Relaxed structures: PdNi6Sn4

In PdNi6Sn4, every Ni atom was replaced by Co, Ru, Ir or Pt. Each began in the structure of PdNi6Sn4, and the atoms and the lattice relaxed within its symmetry.

PdNi6Sn4 (P3m1), unstable to distortion according to a learned potential, relaxed in PBEsol (VASP):
{"group": "P3m1", "cell": {"a": 4.252, "c": 10.394}, "sites": [["Ni", "1a", 0, 0, 0.1197], ["Ni", "1a", 0, 0, 0.3822], ["Ni", "1a", 0, 0, 0.6279], ["Ni", "1a", 0, 0, 0.8745], ["Ni", "1b", "1/3", "2/3", 0.7581], ["Ni", "1c", "2/3", "1/3", 0.4862], ["Pd", "1b", "1/3", "2/3", 0.261], ["Sn", "1b", "1/3", "2/3", 0.515], ["Sn", "1b", "1/3", "2/3", 0.9974], ["Sn", "1c", "2/3", "1/3", 0.2231], ["Sn", "1c", "2/3", "1/3", 0.755]]}

PdIr6Sn4 (P3m1), held on the lattice of PdNi6Sn4, relaxed in PBEsol (VASP):
{"group": "P3m1", "cell": {"a": 4.252, "c": 10.394}, "sites": [["Ir", "1a", 0, 0, 0.1197], ["Ir", "1a", 0, 0, 0.3734], ["Ir", "1a", 0, 0, 0.6262], ["Ir", "1a", 0, 0, 0.8799], ["Ir", "1b", "1/3", "2/3", 0.7518], ["Ir", "1c", "2/3", "1/3", 0.4959], ["Pd", "1b", "1/3", "2/3", 0.2529], ["Sn", "1b", "1/3", "2/3", 0.002], ["Sn", "1b", "1/3", "2/3", 0.5022], ["Sn", "1c", "2/3", "1/3", 0.2277], ["Sn", "1c", "2/3", "1/3", 0.7682]]}
